Relaxed structures: Ca3Al2N4

A uniaxial stress strained Ca3Al2N4 along [001]. Positive strain is tensile. The atoms and the rest of the lattice relaxed, so that the only stress is the imposed one.

Ca3Al2N4 (C2/c), relaxed in PBE (VASP):
{"group": "C2/c", "cell": {"a": 10.614, "b": 8.299, "c": 5.543, "beta": 92.14}, "sites": [["Al", "8f", 0.205, 0.3813, 0.912], ["Ca", "4e", 0, 0.3993, 0.25], ["Ca", "8f", 0.1159, 0.1381, 0.5484], ["N", "8f", 0.1217, 0.1812, 0.018], ["N", "8f", 0.1632, 0.4263, 0.5814]]}

Ca3Al2N4 (C2/c), -2% uniaxial strain along [001], relaxed in PBE (VASP):
{"group": "C2/c", "cell": {"a": 10.686, "b": 8.327, "c": 5.432, "beta": 91.86}, "sites": [["Al", "8f", 0.2052, 0.3814, 0.9123], ["Ca", "4e", 0, 0.4003, 0.25], ["Ca", "8f", 0.116, 0.1384, 0.543], ["N", "8f", 0.1226, 0.181, 0.021], ["N", "8f", 0.1628, 0.4252, 0.578]]}

Ca3Al2N4 (C2/c), -1% uniaxial strain along [001], relaxed in PBE (VASP):
{"group": "C2/c", "cell": {"a": 10.65, "b": 8.312, "c": 5.488, "beta": 92.0}, "sites": [["Al", "8f", 0.2051, 0.3813, 0.9121], ["Ca", "4e", 0, 0.3999, 0.25], ["Ca", "8f", 0.1159, 0.1383, 0.5454], ["N", "8f", 0.1221, 0.1811, 0.0196], ["N", "8f", 0.163, 0.4258, 0.5797]]}

Ca3Al2N4 (C2/c), +1% uniaxial strain along [001], relaxed in PBE (VASP):
{"group": "C2/c", "cell": {"a": 10.578, "b": 8.287, "c": 5.598, "beta": 92.28}, "sites": [["Al", "8f", 0.2049, 0.3813, 0.912], ["Ca", "4e", 0, 0.3986, 0.25], ["Ca", "8f", 0.1159, 0.138, 0.5517], ["N", "8f", 0.1213, 0.1812, 0.0163], ["N", "8f", 0.1635, 0.4269, 0.5833]]}

Ca3Al2N4 (C2/c), +2% uniaxial strain along [001], relaxed in PBE (VASP):
{"group": "C2/c", "cell": {"a": 10.544, "b": 8.275, "c": 5.654, "beta": 92.43}, "sites": [["Al", "8f", 0.2048, 0.3813, 0.9122], ["Ca", "4e", 0, 0.3978, 0.25], ["Ca", "8f", 0.1159, 0.138, 0.5551], ["N", "8f", 0.1209, 0.1813, 0.0147], ["N", "8f", 0.1638, 0.4275, 0.5852]]}

Ca3Al2N4 (C2/c), +2% uniaxial strain along [001], other dimensions held, relaxed in PBE (VASP):
{"group": "C2/c", "cell": {"a": 10.614, "b": 8.299, "c": 5.654, "beta": 92.18}, "sites": [["Al", "8f", 0.2051, 0.3814, 0.9124], ["Ca", "4e", 0, 0.3987, 0.25], ["Ca", "8f", 0.116, 0.1384, 0.5541], ["N", "8f", 0.1215, 0.1815, 0.0152], ["N", "8f", 0.1639, 0.4274, 0.585]]}
